Relaxed structures from a DFT study of interstitial Mo in AlP (F-43m)

They can include metastable forms and reference structures, such as a clean host or a free molecule. Learned potentials proposed many of the starting structures, and made any amorphous part.

A periodic cell (Al27MoP27, charge +4, net moment 2 μB), relaxed in r2SCAN with forces of up to 0.10 eV/Å left:
55
Lattice="-8.2175 0 8.2175 0 8.2175 8.2175 -8.2175 8.2175 0" pbc="T T T"
Al -0.1 0.095 0.1
Al -2.689 2.65 0.067
Al -5.46 5.498 0.207
Al -2.64 0.093 2.646
Al -0.097 2.697 2.644
Al -5.466 2.76 2.763
Al -8.183 5.482 2.772
Al -2.766 5.461 2.76
Al -5.487 8.209 2.776
P -4.118 4.114 4.122
P -6.837 6.848 4.124
P -9.578 9.596 4.14
Al -5.486 0.2 5.477
Al -8.205 2.761 5.494
Al -2.763 2.754 5.469
Al -10.753 5.493 5.501
Al -5.481 5.473 5.484
Al -0.187 5.472 5.476
Al -8.183 8.21 5.474
Al -2.754 8.178 5.489
Al -5.496 10.761 5.46
P -6.846 4.113 6.845
P -4.116 6.836 6.844
P -9.555 6.896 6.88
P -12.303 9.598 6.877
P -6.855 9.57 6.891
P -9.608 12.296 6.869
Al -5.495 2.752 8.197
Al -8.207 5.462 8.194
Al -2.768 5.47 8.192
Al -10.938 8.235 8.243
Al -5.472 8.176 8.207
Al -8.219 10.953 8.231
P -9.623 4.14 9.558
P -12.296 6.894 9.628
P -6.888 6.861 9.57
P -15.041 9.595 9.599
P -9.581 9.605 9.594
P -4.149 9.576 9.594
P -12.311 12.295 9.566
P -6.86 12.312 9.608
P -9.588 15.009 9.589
Al -5.49 5.468 10.766
Al -8.233 8.225 10.945
Al -10.948 10.953 10.953
P -9.604 6.86 12.294
P -12.287 9.568 12.318
P -6.882 9.613 12.3
P -15.054 12.265 12.335
P -9.57 12.315 12.308
P -12.326 15.031 12.312
Mo -13.706 13.707 13.688
P -9.595 9.582 15.033
P -12.318 12.357 15.069
P -15.077 15.028 15.083

A periodic cell (Al27MoP27, charge +2, net moment 2 μB), relaxed in r2SCAN with forces of up to 0.15 eV/Å left:
55
Lattice="-8.2175 0 8.2175 0 8.2175 8.2175 -8.2175 8.2175 0" pbc="T T T"
Al -0.002 0.004 0.001
Al -2.713 0.012 2.724
Al -5.473 2.745 2.746
Al -2.747 5.472 2.743
Al -5.503 8.219 2.719
Al -8.229 10.929 2.725
P -4.109 4.111 4.11
P -6.847 6.843 4.111
P -9.589 9.591 4.124
Al -8.216 8.21 5.449
Al -5.5 0.011 5.505
Al -2.746 2.745 5.476
Al -5.475 5.471 5.474
Al -0.007 5.498 5.506
Al -10.851 5.631 5.577
Al -5.627 10.837 5.583
P -6.846 4.106 6.84
P -4.107 6.841 6.843
P -12.318 9.591 6.849
P -9.59 12.319 6.85
P -9.519 6.89 6.917
P -6.894 9.517 6.917
Al -8.205 5.426 8.231
Al -10.99 8.209 8.218
Al -5.433 8.199 8.233
Al -13.714 10.931 8.213
Al -2.727 10.935 8.213
Al -8.214 10.985 8.221
Al -10.93 13.714 8.217
Al -5.505 13.718 8.212
P -9.519 9.514 9.536
P -9.597 4.108 9.591
P -12.329 6.845 9.59
P -6.88 6.872 9.555
P -15.074 9.589 9.583
P -4.112 9.595 9.593
P -12.304 12.309 9.615
P -6.845 12.326 9.592
P -9.586 15.081 9.581
Al -10.84 10.832 10.818
Al -5.559 5.577 10.892
Al -8.225 13.718 10.934
Al -8.204 8.198 11
P -9.595 6.842 12.327
P -12.327 9.641 12.324
P -6.845 9.595 12.322
P -15.052 12.312 12.348
Mo -12.322 12.33 12.332
P -9.64 12.318 12.317
P -12.313 15.067 12.342
Al -10.94 8.219 13.713
Al -8.224 10.932 13.71
P -12.338 12.321 15.01
P -9.586 9.584 15.07
P -15.076 15.08 15.069

A periodic cell (Al27MoP27), relaxed in r2SCAN with forces of up to 0.17 eV/Å left:
55
Lattice="-8.2175 0 8.2175 0 8.2175 8.2175 -8.2175 8.2175 0" pbc="T T T"
Al -2.74 5.476 2.742
Al -8.204 10.953 2.75
P -4.108 4.106 4.112
P -6.848 6.843 4.103
P -9.588 9.586 4.113
Al -10.89 5.545 5.548
Al -5.478 5.477 5.479
Al -8.216 8.207 5.458
Al -10.953 10.953 5.485
Al -8.202 13.694 5.492
Al -5.55 10.88 5.554
P -6.844 4.103 6.845
P -4.101 6.842 6.848
P -12.325 9.585 6.85
P -9.556 6.867 6.88
P -6.873 9.548 6.879
P -9.584 12.325 6.853
Al -8.218 0.013 8.216
Al -8.216 5.443 8.222
Al -10.978 8.206 8.22
Al -5.451 8.207 8.221
Al -13.689 10.952 8.232
Al -8.216 10.967 8.221
Al -2.748 10.955 8.208
Al -10.944 13.695 8.236
Al -5.491 13.697 8.205
P -9.591 4.101 9.595
P -12.334 6.844 9.591
P -6.875 6.868 9.561
P -9.558 9.547 9.564
P -15.068 9.594 9.587
P -4.107 9.586 9.593
P -12.314 12.33 9.6
P -6.851 12.327 9.589
P -9.581 15.084 9.579
Al -5.543 5.544 10.894
Al -10.885 10.881 10.884
Al -8.235 13.698 10.946
Al -13.701 8.229 10.955
Al -8.216 8.206 10.984
Al -5.481 10.954 10.957
Al -10.954 16.418 10.961
P -9.589 6.843 12.336
P -12.33 9.601 12.324
P -6.846 9.586 12.329
P -15.051 12.331 12.341
Mo -12.327 12.34 12.326
P -9.601 12.334 12.314
P -12.327 15.054 12.331
Al -10.956 8.228 13.698
Al -8.231 10.954 13.691
Al -13.697 16.419 13.701
P -9.591 9.595 15.066
P -12.341 12.335 15.055
P -15.074 15.08 15.073

A periodic cell (Al27MoP27, charge -2, net moment 2 μB), relaxed in r2SCAN:
55
Lattice="-8.2175 0 8.2175 0 8.2175 8.2175 -8.2175 8.2175 0" pbc="T T T"
Al -0.032 0.034 0.025
Al -2.726 0.03 2.716
Al -5.487 8.211 2.729
P -4.104 4.104 4.111
P -6.852 6.838 4.109
P -9.578 9.602 4.1
Al -5.477 5.469 5.486
Al -8.232 8.211 5.474
Al -2.724 8.208 5.486
Al -10.948 10.942 5.49
Al -5.493 10.904 5.462
P -9.596 6.84 6.84
P -12.334 9.576 6.849
P -9.568 12.324 6.848
P -6.852 4.104 6.862
P -4.099 6.838 6.859
P -6.855 9.562 6.854
Al -10.97 2.761 8.212
Al -8.223 5.486 8.229
Al -10.968 8.197 8.213
Al -5.474 8.208 8.232
Al -13.689 10.946 8.237
Al -8.21 10.947 8.22
Al -10.936 13.682 8.232
P -9.601 4.114 9.583
P -12.342 6.84 9.582
P -6.834 6.836 9.602
P -15.079 9.604 9.604
P -9.581 9.568 9.595
P -4.106 9.61 9.571
P -12.318 12.327 9.603
P -6.847 12.329 9.582
P -9.589 15.071 9.594
Al -8.229 13.686 10.949
Al -8.228 2.757 10.953
Al -10.955 5.488 10.958
Al -8.2 8.195 10.978
Al -10.955 10.947 10.966
Al -5.485 10.945 10.957
Al -13.663 13.702 10.998
P -12.252 15.18 12.232
P -9.574 6.832 12.345
P -12.319 9.559 12.321
P -6.837 9.576 12.345
P -15.102 12.255 12.268
P -9.597 12.331 12.333
Al -8.224 10.947 13.696
Al -16.388 13.707 13.733
Mo -13.692 13.685 13.711
Al -10.987 13.734 13.652
Al -13.692 16.382 13.711
P -9.609 9.611 15.075
P -12.312 12.272 15.088
P -15.167 15.185 15.156
Al -13.746 13.733 16.408

A periodic cell (Al27MoP27, charge -4), relaxed in r2SCAN:
55
Lattice="-8.2175 0 8.2175 0 8.2175 8.2175 -8.2175 8.2175 0" pbc="T T T"
Al -8.206 10.941 2.762
P -4.104 4.105 4.107
P -6.85 6.855 4.109
P -9.589 9.578 4.11
Al -5.48 5.474 5.484
Al -8.223 8.227 5.502
Al -10.944 10.938 5.491
P -9.598 6.838 6.84
P -12.339 9.578 6.841
P -6.835 9.613 6.839
P -9.576 12.339 6.839
P -6.858 4.101 6.857
P -4.107 6.858 6.853
Al -8.237 5.479 8.239
Al -10.97 8.201 8.212
Al -5.493 8.232 8.23
Al -13.693 10.935 8.236
Al -2.753 10.946 8.206
Al -8.207 10.969 8.212
Al -10.949 13.679 8.229
Al -8.218 16.41 8.218
P -9.586 4.068 9.59
P -12.337 6.838 9.585
P -6.841 6.843 9.595
P -15.081 9.578 9.589
P -9.589 9.59 9.589
P -4.093 9.578 9.593
P -12.341 12.337 9.597
P -6.833 12.337 9.58
P -9.589 15.057 9.591
Al -10.937 5.477 10.942
Al -5.483 10.936 10.945
Al -13.681 8.23 10.951
Al -8.209 8.202 10.971
Al -10.969 10.967 10.967
Al -13.695 13.693 11.025
Al -8.225 13.677 10.951
Al -10.955 16.411 10.967
P -15.159 12.295 12.228
P -9.582 6.839 12.34
P -12.342 9.613 12.34
P -6.84 9.58 12.338
P -9.601 12.338 12.338
P -12.27 15.165 12.251
Al -10.95 8.232 13.682
Al -8.237 10.936 13.691
Al -13.698 11.051 13.699
Al -16.364 13.692 13.702
Mo -13.699 13.687 13.698
Al -11.032 13.692 13.695
Al -13.698 16.372 13.699
P -9.588 9.579 15.081
P -15.134 15.165 15.138
P -12.24 12.291 15.16
Al -13.698 13.693 16.367

A periodic cell (Al27MoP27, charge +6), relaxed in r2SCAN with forces of up to 0.12 eV/Å left:
55
Lattice="-8.2175 0 8.2175 0 8.2175 8.2175 -8.2175 8.2175 0" pbc="T T T"
Al -0.118 0.118 0.122
Al -2.605 2.603 0.116
Al -5.465 5.485 0.247
Al -2.604 0.11 2.61
Al -0.113 2.601 2.61
Al -5.447 2.752 2.756
Al -2.755 5.444 2.757
Al -8.17 5.472 2.766
Al -5.478 8.167 2.767
P -4.101 4.1 4.105
P -6.822 6.818 4.114
P -9.565 9.567 4.157
Al -5.47 0.252 5.467
Al -8.178 2.748 5.484
Al -2.754 2.752 5.454
Al -5.465 5.45 5.472
Al -10.687 5.48 5.475
Al -0.244 5.485 5.462
Al -8.168 8.162 5.462
Al -2.76 8.169 5.479
Al -5.47 10.688 5.469
P -6.832 4.096 6.834
P -4.105 6.821 6.825
P -9.547 6.874 6.887
P -6.868 9.547 6.874
P -12.273 9.603 6.879
P -9.595 12.282 6.867
Al -5.483 2.749 8.182
Al -8.178 5.443 8.182
Al -2.76 5.473 8.175
Al -10.924 8.228 8.232
Al -5.451 8.166 8.175
Al -8.215 10.933 8.219
P -6.885 6.879 9.546
P -9.575 4.132 9.579
P -12.27 6.876 9.609
P -15.003 9.571 9.591
P -9.575 9.597 9.573
P -4.144 9.569 9.57
P -12.286 12.28 9.557
P -6.864 12.282 9.599
P -9.575 14.991 9.581
Al -5.475 5.482 10.689
Al -8.231 8.23 10.922
Al -10.932 10.93 10.934
P -9.607 6.877 12.268
P -12.282 9.552 12.285
P -6.877 9.606 12.27
P -9.554 12.279 12.288
P -15.01 12.342 12.362
P -12.347 15.01 12.355
Mo -13.682 13.675 13.688
P -9.586 9.572 15.008
P -12.355 12.342 15.012
P -15.018 15.012 15.018

A periodic cell (Al27MoP27, charge -3, net moment 1 μB), relaxed in r2SCAN:
55
Lattice="-8.2175 0 8.2175 0 8.2175 8.2175 -8.2175 8.2175 0" pbc="T T T"
Al -8.212 10.937 2.753
P -4.106 4.101 4.115
P -6.851 6.857 4.11
P -9.593 9.58 4.109
Al -5.478 5.479 5.485
Al -8.228 8.222 5.494
Al -10.941 10.943 5.496
P -12.337 9.575 6.842
P -6.855 9.601 6.849
P -9.572 12.345 6.842
P -6.848 4.099 6.855
P -9.587 6.841 6.859
P -4.104 6.859 6.856
Al -8.23 5.465 8.237
Al -10.963 8.209 8.217
Al -5.494 8.227 8.227
Al -0.015 8.22 8.218
Al -13.686 10.94 8.238
Al -8.21 10.973 8.219
Al -2.764 10.95 8.203
Al -10.944 13.688 8.232
P -9.593 4.067 9.587
P -12.319 6.839 9.593
P -6.852 6.841 9.591
P -15.076 9.58 9.588
P -9.582 9.595 9.596
P -4.111 9.591 9.587
P -12.334 12.342 9.602
P -6.831 12.345 9.58
P -9.586 15.07 9.594
Al -13.686 8.222 10.949
Al -10.939 5.466 10.951
Al -8.206 8.205 10.975
Al -2.742 8.217 10.951
Al -5.49 10.941 10.955
Al -10.958 10.971 10.968
Al -13.709 13.698 11
Al -8.223 13.686 10.951
P -15.139 12.269 12.242
P -12.261 15.143 12.233
P -9.582 6.837 12.333
P -12.33 9.6 12.323
P -9.597 12.348 12.344
P -6.829 9.569 12.352
Al -10.951 8.226 13.683
Al -8.228 10.943 13.689
Al -13.711 10.979 13.686
Al -16.38 13.698 13.69
Mo -13.692 13.69 13.704
Al -11.003 13.728 13.706
Al -13.686 16.349 13.713
P -9.6 9.596 15.069
P -12.281 12.263 15.107
P -15.155 15.147 15.149
Al -13.69 13.728 16.391

A periodic cell (Al27MoP27, charge -1, net moment 3 μB), relaxed in r2SCAN with forces of up to 0.20 eV/Å left:
55
Lattice="-8.2175 0 8.2175 0 8.2175 8.2175 -8.2175 8.2175 0" pbc="T T T"
Al -0.031 0.057 0.034
Al -2.71 0.057 2.714
Al -2.744 5.478 2.744
Al -5.477 8.21 2.742
P -4.112 4.099 4.111
P -6.85 6.844 4.11
P -9.564 9.61 4.115
Al -10.932 5.507 5.429
Al -5.479 5.471 5.482
Al -8.217 8.213 5.482
Al -2.737 8.21 5.484
Al -10.963 10.94 5.487
Al -5.483 10.897 5.476
Al -8.242 13.721 5.531
P -9.589 6.846 6.844
P -12.338 9.562 6.839
P -6.849 4.101 6.851
P -4.107 6.843 6.855
P -6.853 9.572 6.86
P -9.592 12.314 6.858
Al -10.963 2.756 8.225
Al -8.217 5.478 8.217
Al -10.967 8.201 8.211
Al -5.48 8.207 8.225
Al -13.69 10.939 8.216
Al -8.219 10.944 8.221
Al -10.952 13.687 8.23
Al -5.536 13.726 8.243
P -9.592 4.117 9.587
P -12.333 6.843 9.587
P -6.846 6.84 9.593
P -15.06 9.605 9.612
P -9.587 9.567 9.59
P -4.116 9.605 9.57
P -12.32 12.31 9.589
P -6.857 12.312 9.592
P -9.589 15.071 9.591
Al -8.222 2.757 10.95
Al -13.643 13.722 10.938
Al -8.208 8.2 10.97
Al -10.954 10.943 10.96
Al -5.488 10.938 10.965
Al -8.223 13.689 10.953
P -12.243 15.146 12.237
P -9.587 6.842 12.334
P -12.318 9.572 12.324
P -6.84 9.562 12.343
P -15.09 12.301 12.305
P -9.583 12.313 12.322
Al -8.215 10.939 13.696
Mo -13.696 13.681 13.701
Al -13.697 16.381 13.701
P -9.613 9.609 15.068
P -12.308 12.31 15.083
P -15.16 15.148 15.155

A periodic cell (Al27MoP27, charge +1, net moment 1 μB), relaxed in r2SCAN with forces of up to 0.18 eV/Å left:
55
Lattice="-8.2175 0 8.2175 0 8.2175 8.2175 -8.2175 8.2175 0" pbc="T T T"
Al -2.737 2.736 0.001
Al -5.476 2.741 2.742
Al -2.746 5.477 2.744
Al -10.942 8.214 2.733
Al -8.217 10.949 2.742
P -4.108 4.108 4.112
P -6.839 6.849 4.101
P -9.589 9.588 4.118
Al -8.228 8.193 5.449
Al -8.214 2.735 5.481
Al -2.741 2.739 5.481
Al -10.879 5.547 5.543
Al -5.473 5.478 5.476
Al -8.217 13.706 5.509
Al -5.617 10.883 5.608
P -6.838 4.109 6.844
P -4.101 6.847 6.844
P -12.325 9.589 6.847
P -9.559 6.857 6.882
P -6.892 9.506 6.899
P -9.581 12.313 6.857
Al -8.22 0.017 8.216
Al -8.217 5.435 8.219
Al -10.993 8.195 8.209
Al -5.441 8.196 8.235
Al -13.698 10.95 8.223
Al -8.218 10.954 8.223
Al -10.925 13.706 8.223
Al -5.507 13.704 8.214
P -9.545 9.507 9.546
P -9.593 4.109 9.597
P -12.339 6.848 9.596
P -6.878 6.858 9.559
P -15.074 9.604 9.583
P -4.109 9.59 9.595
P -12.298 12.322 9.602
P -6.853 12.316 9.584
P -9.577 15.085 9.582
Al -10.821 10.89 10.832
Al -5.554 5.545 10.893
Al -13.708 8.247 10.949
Al -8.219 13.707 10.932
Al -8.206 8.195 10.993
P -9.595 6.846 12.334
P -6.843 9.589 12.324
P -12.326 9.663 12.332
Mo -12.329 12.324 12.326
P -9.596 12.321 12.301
P -12.326 15.06 12.328
P -15.057 12.32 12.357
Al -10.943 8.241 13.709
Al -13.708 16.431 13.708
P -12.356 12.319 15.048
P -9.582 9.61 15.069
P -15.074 15.084 15.074

A periodic cell (Al27MoP27, charge +3, net moment 3 μB), relaxed in r2SCAN with forces of up to 0.16 eV/Å left:
55
Lattice="-8.2175 0 8.2175 0 8.2175 8.2175 -8.2175 8.2175 0" pbc="T T T"
Al -2.71 2.703 0.012
Al -5.513 5.508 0.014
Al -8.215 8.213 0.003
Al -2.708 0.007 2.711
Al -0.012 2.704 2.714
Al -8.206 5.507 2.708
Al -2.746 5.467 2.75
Al -5.512 8.203 2.708
Al -5.469 2.746 2.751
P -4.109 4.112 4.111
P -6.843 6.842 4.118
P -9.594 9.591 4.12
Al -8.217 8.215 5.436
Al -5.51 0.009 5.513
Al -8.206 2.703 5.511
Al -2.748 2.747 5.47
Al -5.47 5.468 5.473
Al -0.012 5.505 5.513
Al -2.707 8.205 5.514
Al -10.822 5.617 5.615
Al -5.614 10.823 5.614
P -6.843 4.113 6.845
P -4.114 6.841 6.845
P -12.317 9.593 6.842
P -9.594 12.32 6.845
P -9.517 6.914 6.922
P -6.91 9.52 6.915
Al -5.508 2.702 8.207
Al -8.217 5.424 8.22
Al -2.707 5.506 8.211
Al -11.003 8.215 8.22
Al -5.429 8.215 8.219
Al -8.218 10.997 8.219
P -6.918 6.916 9.517
P -9.524 9.52 9.525
P -9.593 4.112 9.594
P -12.32 6.841 9.595
P -15.074 9.582 9.584
P -4.116 9.592 9.597
P -12.32 12.318 9.634
P -6.843 12.318 9.595
P -9.58 15.072 9.583
Al -5.612 5.616 10.823
Al -10.822 10.823 10.823
Al -8.218 8.215 11.005
P -9.593 6.843 12.323
P -12.327 9.632 12.327
P -6.842 9.592 12.32
P -15.019 12.321 12.336
Mo -12.324 12.325 12.33
P -9.632 12.322 12.322
P -12.326 15.024 12.332
P -12.334 12.324 15.022
P -9.579 9.579 15.076
P -15.073 15.07 15.072

A periodic cell (Al27MoP27, charge +5, net moment 1 μB), relaxed in r2SCAN:
55
Lattice="-8.2175 0 8.2175 0 8.2175 8.2175 -8.2175 8.2175 0" pbc="T T T"
Al -0.116 0.122 0.11
Al -2.658 2.674 0.103
Al -5.492 5.507 0.233
Al -2.631 0.117 2.627
Al -0.107 2.661 2.647
Al -5.463 2.752 2.771
Al -8.184 5.48 2.769
Al -2.765 5.462 2.769
Al -5.491 8.188 2.768
P -4.116 4.113 4.119
P -6.84 6.838 4.121
P -9.584 9.585 4.157
Al -5.493 0.202 5.483
Al -8.195 2.753 5.499
Al -2.769 2.755 5.468
Al -10.726 5.492 5.476
Al -5.479 5.47 5.481
Al -0.225 5.511 5.487
Al -8.188 8.188 5.472
Al -2.765 8.192 5.496
Al -5.473 10.734 5.474
P -6.845 4.114 6.843
P -4.118 6.838 6.84
P -9.562 6.882 6.887
P -12.302 9.6 6.881
P -6.872 9.567 6.875
P -9.605 12.293 6.871
Al -5.499 2.756 8.194
Al -8.196 5.46 8.197
Al -2.767 5.483 8.187
Al -10.941 8.232 8.238
Al -5.464 8.191 8.192
Al -8.226 10.942 8.229
P -9.589 4.154 9.594
P -12.289 6.883 9.618
P -6.888 6.887 9.558
P -15.03 9.592 9.603
P -9.591 9.602 9.585
P -4.149 9.589 9.584
P -12.302 12.294 9.566
P -6.868 12.287 9.611
P -9.585 15.01 9.59
Al -5.481 5.499 10.727
Al -8.241 8.236 10.937
Al -10.947 10.943 10.948
P -9.616 6.888 12.29
P -12.296 9.559 12.296
P -6.884 9.603 12.297
P -9.561 12.29 12.3
P -12.323 15.004 12.344
P -15.034 12.322 12.361
Mo -13.695 13.687 13.695
P -9.606 9.6 15.035
P -12.348 12.328 15.04
P -15.061 15.006 15.083

A periodic cell (Al64MoP64, charge +2, net moment 2 μB), relaxed in r2SCAN:
129
Lattice="-10.9567 0 10.9567 0 10.9567 10.9567 -10.9567 10.9567 0" pbc="T T T"
Al -0.012 0.012 0.01
Al -2.732 2.732 0.008
Al -2.73 0.012 2.728
Al -5.47 2.745 2.738
Al -0.012 2.731 2.728
Al -8.217 5.486 2.744
Al -2.744 5.47 2.739
Al -10.956 8.228 2.74
Al -5.485 8.217 2.744
Al -8.228 10.956 2.74
P -4.111 4.112 4.109
P -6.849 6.851 4.111
P -9.588 9.589 4.109
P -12.327 12.329 4.108
Al -5.454 0.016 5.46
Al -2.741 2.743 5.469
Al -8.216 2.753 5.481
Al -10.951 5.485 5.479
Al -5.48 5.481 5.478
Al -0.007 5.455 5.463
Al -8.219 8.219 5.478
Al -2.749 8.216 5.482
Al -10.957 10.956 5.469
Al -5.483 10.951 5.479
P -6.848 4.117 6.849
P -4.114 6.85 6.848
P -9.586 6.851 6.847
P -12.33 9.584 6.846
P -6.85 9.587 6.847
P -15.067 12.335 6.85
P -9.581 12.33 6.844
P -12.331 15.07 6.849
Al -8.239 0.016 8.238
Al -10.957 2.745 8.227
Al -5.481 2.751 8.216
Al -8.219 5.482 8.217
Al -2.747 5.484 8.216
Al -10.951 8.217 8.213
Al -5.481 8.219 8.216
Al -13.67 10.985 8.199
Al -8.217 10.951 8.213
Al -2.744 10.956 8.227
Al -10.988 13.664 8.196
Al -16.325 8.386 8.316
Al -8.38 16.305 8.332
P -9.587 4.113 9.587
P -12.328 6.846 9.576
P -6.848 6.85 9.584
P -9.587 9.588 9.585
P -4.111 9.587 9.586
P -17.806 12.335 9.585
P -12.327 12.325 9.598
P -6.845 12.327 9.577
P -15.067 15.072 9.588
P -12.327 17.81 9.582
P -14.986 9.654 9.666
P -9.662 14.976 9.671
Al -8.215 8.216 10.949
Al -8.228 2.744 10.957
Al -10.957 5.47 10.954
Al -5.482 5.484 10.951
Al -13.663 8.189 10.989
Al -2.743 8.227 10.956
Al -10.95 10.949 10.956
Al -16.455 10.983 10.98
Al -5.469 10.956 10.955
Al -13.702 13.703 10.952
Al -8.19 13.659 10.992
Al -10.983 16.457 10.982
P -12.329 4.112 12.325
P -15.078 6.847 12.324
P -9.579 6.846 12.326
P -17.809 9.583 12.32
P -12.321 9.588 12.332
P -6.846 9.582 12.326
P -20.544 12.328 12.326
P -15.057 12.324 12.325
P -9.59 12.32 12.335
P -4.111 12.33 12.325
P -17.806 15.073 12.327
P -12.324 15.06 12.326
P -6.849 15.077 12.325
P -15.072 17.809 12.329
P -9.58 17.812 12.319
P -12.328 20.545 12.326
Al -10.976 8.19 13.678
Al -5.46 8.239 13.7
Al -13.699 10.949 13.701
Al -8.194 10.975 13.68
Al -16.459 13.663 13.665
Al -10.949 13.7 13.702
Al -19.19 16.415 13.698
Al -13.667 16.457 13.668
P -9.642 9.638 15.009
P -14.979 14.975 14.986
P -12.331 6.846 15.073
P -15.069 9.588 15.064
P -17.81 12.331 15.073
P -12.318 12.319 15.06
P -6.847 12.336 15.07
P -20.555 15.061 15.057
P -9.587 15.072 15.064
P -17.789 17.791 15.111
P -12.332 17.811 15.074
P -15.06 20.56 15.058
Al -16.305 16.301 16.286
Al -8.314 8.339 16.358
Al -19.192 13.709 16.421
Al -13.709 19.196 16.421
Al -10.973 10.975 16.456
Al -13.66 13.659 16.46
P -12.33 9.585 17.805
P -15.074 12.327 17.806
P -9.585 12.336 17.805
P -17.802 15.134 17.806
P -12.326 15.075 17.804
P -20.517 17.791 17.818
Mo -17.804 17.809 17.808
P -15.131 17.797 17.798
P -17.795 20.543 17.813
Al -10.96 8.241 19.192
Al -16.419 13.704 19.187
Al -13.703 16.417 19.184
P -12.328 12.329 20.543
P -15.06 15.062 20.549
P -17.811 17.798 20.471
P -20.553 20.56 20.547
Al -16.424 16.419 21.904
Al -19.191 19.195 21.897

A periodic cell (Al64MoP64), relaxed in r2SCAN:
129
Lattice="-10.9567 0 10.9567 0 10.9567 10.9567 -10.9567 10.9567 0" pbc="T T T"
Al -0.004 0.006 0.003
Al -2.736 0.008 2.734
Al -5.479 2.741 2.74
Al -0.003 2.741 2.737
Al -8.219 5.481 2.736
Al -2.742 5.478 2.742
Al -10.958 8.219 2.738
Al -5.482 8.216 2.735
Al -8.221 10.956 2.739
P -4.111 4.11 4.11
P -6.848 6.849 4.108
P -9.587 9.586 4.108
P -12.326 12.331 4.109
Al -8.216 2.736 5.479
Al -2.741 2.74 5.479
Al -10.96 5.481 5.479
Al -5.48 5.479 5.479
Al -8.218 8.217 5.478
Al -2.735 8.216 5.481
Al -10.957 10.956 5.474
Al -5.481 10.96 5.48
P -6.848 4.109 6.847
P -9.588 6.85 6.848
P -4.109 6.849 6.847
P -12.33 9.582 6.837
P -6.849 9.588 6.847
P -15.07 12.324 6.845
P -9.582 12.329 6.838
P -12.325 15.07 6.846
Al -10.956 2.74 8.218
Al -5.48 2.736 8.216
Al -8.217 5.479 8.216
Al -2.737 5.481 8.218
Al -10.962 8.217 8.214
Al -5.479 8.217 8.217
Al -13.68 10.968 8.202
Al -8.216 10.961 8.215
Al -2.74 10.955 8.22
Al -10.971 13.677 8.203
Al -16.356 8.299 8.297
Al -8.301 16.353 8.301
P -9.586 4.11 9.586
P -12.33 6.841 9.58
P -6.849 6.85 9.587
P -15.02 9.629 9.632
P -9.581 9.581 9.58
P -4.11 9.586 9.586
P -17.808 12.324 9.584
P -12.327 12.324 9.591
P -6.84 12.329 9.581
P -9.632 15.017 9.632
P -15.07 15.07 9.583
P -12.324 17.81 9.585
Al -10.949 10.947 10.949
Al -13.696 2.742 10.957
Al -8.218 2.74 10.955
Al -10.955 5.477 10.954
Al -5.479 5.48 10.958
Al -13.68 8.201 10.972
Al -8.215 8.216 10.962
Al -2.739 8.218 10.957
Al -16.449 10.968 10.972
Al -5.476 10.955 10.955
Al -13.702 13.699 10.951
Al -8.203 13.677 10.971
Al -10.971 16.446 10.972
P -12.328 4.115 12.326
P -15.074 6.842 12.322
P -9.581 6.841 12.329
P -17.814 9.582 12.322
P -12.326 9.591 12.325
P -6.838 9.582 12.33
P -20.545 12.33 12.327
P -15.06 12.324 12.326
P -9.592 12.324 12.326
P -4.111 12.331 12.324
P -17.807 15.069 12.327
P -12.327 15.059 12.327
P -6.846 15.071 12.324
P -15.069 17.809 12.328
P -9.586 17.811 12.323
P -12.328 20.547 12.325
Al -10.972 8.201 13.68
Al -13.703 10.947 13.703
Al -8.202 10.969 13.68
Al -16.449 13.677 13.681
Al -10.95 13.699 13.702
Al -19.167 16.436 13.718
Al -13.681 16.447 13.681
Al -16.431 19.172 13.72
P -9.631 9.629 15.02
P -15.02 15.016 15.02
P -12.322 6.841 15.073
P -15.072 9.581 15.072
P -17.813 12.329 15.071
P -12.327 12.324 15.06
P -6.844 12.323 15.07
P -20.549 15.068 15.06
P -9.584 15.07 15.07
P -17.799 17.807 15.09
P -12.329 17.811 15.069
P -15.061 20.557 15.058
Al -16.352 16.353 16.35
Al -8.296 8.298 16.356
Al -10.972 10.968 16.448
Al -19.174 13.722 16.435
Al -13.681 13.677 16.449
Al -21.891 16.437 16.444
Al -13.722 19.174 16.43
Al -16.437 21.892 16.439
P -12.322 9.582 17.813
P -15.072 12.329 17.812
P -9.584 12.323 17.808
P -17.807 15.094 17.802
P -12.329 15.07 17.808
P -20.518 17.809 17.811
Mo -17.805 17.808 17.804
P -15.092 17.81 17.797
P -17.805 20.522 17.806
Al -16.438 13.722 19.171
Al -13.72 16.438 19.166
Al -21.89 19.172 19.178
Al -19.172 21.894 19.173
P -12.329 12.33 20.543
P -15.064 15.068 20.546
P -17.813 17.811 20.518
P -20.55 20.556 20.548
Al -16.445 16.439 21.889
Al -19.18 19.174 21.89
